Relaxed structures: ScAgSSe

Biaxial strain was applied to ScAgSSe in the (010) plane. Positive strain is tensile. Indices refer to the conventional cell of the ordered crystal (Cm). The atoms and the rest of the lattice relaxed, so that the only stress is the imposed one.

ScAgSSe (Cm), relaxed in PBEsol (Quantum ESPRESSO):
{"group": "Cm", "cell": {"a": 6.604, "b": 3.753, "c": 6.419, "beta": 94.96}, "sites": [["Ag", "2a", 0.0093, 0, 0.9987], ["S", "2a", 0.4142, 0, 0.7259], ["Sc", "2a", 0.0673, 0, 0.5132], ["Se", "2a", 0.2128, 0.5, 0.2646]]}

ScAgSSe (Cm), relaxed in optPBE-vdW (VASP):
{"group": "Cm", "cell": {"a": 6.729, "b": 3.828, "c": 6.656, "beta": 95.5}, "sites": [["Ag", "2a", 0.0029, 0, 0.9992], ["S", "2a", 0.4183, 0, 0.7188], ["Sc", "2a", 0.0695, 0, 0.513], ["Se", "2a", 0.213, 0.5, 0.2714]]}

ScAgSSe (Cm), -1% biaxial strain in the (010) plane, relaxed in r2SCAN (VASP):
{"group": "Cm", "cell": {"a": 6.618, "b": 3.827, "c": 6.528, "beta": 95.61}, "sites": [["Ag", "2a", 0.4962, 0.5, 0.0016], ["S", "2a", 0.0804, 0.5, 0.2774], ["Sc", "2a", 0.431, 0.5, 0.4875], ["Se", "2a", 0.2887, 0, 0.7311]]}

ScAgSSe (Cm), -1% biaxial strain in the (010) plane, relaxed in PBEsol (Quantum ESPRESSO):
{"group": "Cm", "cell": {"a": 6.538, "b": 3.784, "c": 6.356, "beta": 94.97}, "sites": [["Ag", "2a", 0.4883, 0.5, 0.0022], ["S", "2a", 0.0855, 0.5, 0.2725], ["Sc", "2a", 0.4336, 0.5, 0.4867], ["Se", "2a", 0.289, 0, 0.7362]]}

ScAgSSe (Cm), -1% biaxial strain in the (010) plane, relaxed in optPBE-vdW (VASP):
{"group": "Cm", "cell": {"a": 6.662, "b": 3.857, "c": 6.591, "beta": 95.49}, "sites": [["Ag", "2a", 0.4946, 0.5, 0.0017], ["S", "2a", 0.0816, 0.5, 0.2795], ["Sc", "2a", 0.4315, 0.5, 0.4868], ["Se", "2a", 0.2887, 0, 0.7296]]}

ScAgSSe (Cm), -2% biaxial strain in the (010) plane, relaxed in r2SCAN (VASP):
{"group": "Cm", "cell": {"a": 6.551, "b": 3.857, "c": 6.463, "beta": 95.61}, "sites": [["Ag", "2a", 0.494, 0.5, 0.0025], ["S", "2a", 0.0801, 0.5, 0.2757], ["Sc", "2a", 0.4318, 0.5, 0.4873], ["Se", "2a", 0.2905, 0, 0.732]]}

ScAgSSe (Cm), -2% biaxial strain in the (010) plane, relaxed in PBEsol (Quantum ESPRESSO):
{"group": "Cm", "cell": {"a": 6.472, "b": 3.817, "c": 6.291, "beta": 94.97}, "sites": [["Ag", "2a", 0.486, 0.5, 0.0032], ["S", "2a", 0.0851, 0.5, 0.2709], ["Sc", "2a", 0.4345, 0.5, 0.4866], ["Se", "2a", 0.2909, 0, 0.7369]]}

ScAgSSe (Cm), -2% biaxial strain in the (010) plane, relaxed in optPBE-vdW (VASP):
{"group": "Cm", "cell": {"a": 6.594, "b": 3.888, "c": 6.524, "beta": 95.49}, "sites": [["Ag", "2a", 0.4923, 0.5, 0.0026], ["S", "2a", 0.0811, 0.5, 0.2778], ["Sc", "2a", 0.4324, 0.5, 0.4867], ["Se", "2a", 0.2906, 0, 0.7305]]}

ScAgSSe (Cm), -3% biaxial strain in the (010) plane, relaxed in r2SCAN (VASP):
{"group": "Cm", "cell": {"a": 6.484, "b": 3.89, "c": 6.397, "beta": 95.61}, "sites": [["Ag", "2a", 0.492, 0.5, 0.0036], ["S", "2a", 0.0795, 0.5, 0.274], ["Sc", "2a", 0.4324, 0.5, 0.4872], ["Se", "2a", 0.2924, 0, 0.7328]]}

ScAgSSe (Cm), -3% biaxial strain in the (010) plane, relaxed in PBEsol (Quantum ESPRESSO):
{"group": "Cm", "cell": {"a": 6.406, "b": 3.852, "c": 6.227, "beta": 94.97}, "sites": [["Ag", "2a", 0.4834, 0.5, 0.0039], ["S", "2a", 0.0846, 0.5, 0.2693], ["Sc", "2a", 0.4353, 0.5, 0.4867], ["Se", "2a", 0.2931, 0, 0.7377]]}

ScAgSSe (Cm), -3% biaxial strain in the (010) plane, relaxed in optPBE-vdW (VASP):
{"group": "Cm", "cell": {"a": 6.527, "b": 3.921, "c": 6.457, "beta": 95.49}, "sites": [["Ag", "2a", 0.4896, 0.5, 0.0033], ["S", "2a", 0.0807, 0.5, 0.2762], ["Sc", "2a", 0.4333, 0.5, 0.4866], ["Se", "2a", 0.2927, 0, 0.7315]]}

ScAgSSe (Cm), -3% biaxial strain in the (010) plane, other dimensions held, relaxed in r2SCAN (VASP):
{"group": "Cm", "cell": {"a": 6.484, "b": 3.799, "c": 6.397, "beta": 95.61}, "sites": [["Ag", "2a", 0.4886, 0.5, 0.0027], ["S", "2a", 0.0828, 0.5, 0.2734], ["Sc", "2a", 0.4338, 0.5, 0.4874], ["Se", "2a", 0.2912, 0, 0.734]]}

ScAgSSe (Cm), -3% biaxial strain in the (010) plane, other dimensions held, relaxed in PBEsol (Quantum ESPRESSO):
{"group": "Cm", "cell": {"a": 6.406, "b": 3.753, "c": 6.227, "beta": 94.97}, "sites": [["Ag", "2a", 0.4813, 0.5, 0.0034], ["S", "2a", 0.0879, 0.5, 0.2688], ["Sc", "2a", 0.4363, 0.5, 0.4868], ["Se", "2a", 0.2909, 0, 0.7386]]}

ScAgSSe (Cm), -3% biaxial strain in the (010) plane, other dimensions held, relaxed in optPBE-vdW (VASP):
{"group": "Cm", "cell": {"a": 6.527, "b": 3.827, "c": 6.457, "beta": 95.49}, "sites": [["Ag", "2a", 0.487, 0.5, 0.0027], ["S", "2a", 0.0838, 0.5, 0.2755], ["Sc", "2a", 0.4344, 0.5, 0.4868], ["Se", "2a", 0.2913, 0, 0.7326]]}
